Relaxed structures: YScTa2O8

In YScTa2O8, a fraction x of the Sc atoms was replaced by Lu. Every composition used one cell of 24 atoms with 2 of these sites, and the atoms and the lattice relaxed.

YLuTa2O8 (C2), relaxed in LDA (VASP):
{"group": "C2", "cell": {"a": 6.862, "b": 10.721, "c": 4.999, "beta": 130.76}, "sites": [["Lu", "2a", 0, 0.3678, 0], ["O", "4c", 0.1576, 0.2139, 0.4076], ["O", "4c", 0.1636, 0.7875, 0.9153], ["O", "4c", 0.2435, 0.9696, 0.4718], ["O", "4c", 0.2441, 0.0291, 0.9691], ["Ta", "2a", 0, 0.8985, 0], ["Ta", "2b", 0, 0.1015, 0.5], ["Y", "2b", 0, 0.6319, 0.5]]}
